SrSn3Te4 (Pm-3m)

This crystal was built from SnTe (Fm-3m) by replacing 25% of the Sn by Pb in an ordered pattern, then replacing Pb by Sr.

How was it computed?
Our DFT code relaxed the cell in PBE, with our DFT code's soft PAW datasets, plane waves to 420 eV, Gaussian smearing of 0.1 eV. A copy was also relaxed with the machine-learned potential SevenNet-0 and rSCAN (VASP).

Computing times, on virtual CPUs of a shared Intel Xeon (Granite Rapids) server
Method | k-points | One run
PBE (our DFT code) | 6×6×6 | 23 s on 1 CPU
rSCAN (VASP) | 6×6×6 | not given
SevenNet-0 | n/a | under 1 s on 1 CPU
One run is the wall time to compute the 8-atom cell from scratch, at fixed geometry with those k-points, plus any analysis of its bands, orbitals and charges, which differs between methods.

A machine-learned potential finds that this structure, once disturbed, distorts and gains at least 5 meV per atom. Spin-orbit coupling is left out of the properties listed below, though the crystal holds Te.

Where are the atoms?
The crystal is cubic (Pm-3m). Its primitive cell in extended XYZ format, in Å:
8
Lattice="6.4992 0 0 0 6.4992 0 0 0 6.4992" pbc="T T T"
Sr 0 0 0
Sn 3.25 3.25 0
Sn 0 3.25 3.25
Sn 3.25 0 3.25
Te 3.25 3.25 3.25
Te 0 0 3.25
Te 3.25 0 0
Te 0 3.25 0

Sr has 6 Te at 3.25 Å; Sn has 6 Te at 3.25 Å.

What is known of its stability?
At 0 K, SevenNet-0 finds it unstable, with imaginary vibration at the zone centre (down to 41i cm⁻¹).

What does the calculation predict?
Property | PBE | SevenNet-0 | rSCAN
Band gap (eV) | 0.25 | n/a | 0.36
Formation energy (eV/atom) | −0.637 | −0.655 | −0.679
Volume per atom (Å³) | 34.32 | 35.25 | 33.87
Bulk modulus (GPa) | 38 | 38 | n/a
Harmonic-mean electron mass (m_e) | n/a | n/a | 0.129
Harmonic-mean hole mass (m_e) | n/a | n/a | 0.05
Shear modulus (GPa) | 22 | 19 | n/a
Debye temperature from elasticity (K) | 201 | 185 | n/a

The PBE gap is so narrow that the bands may be crossed or inverted.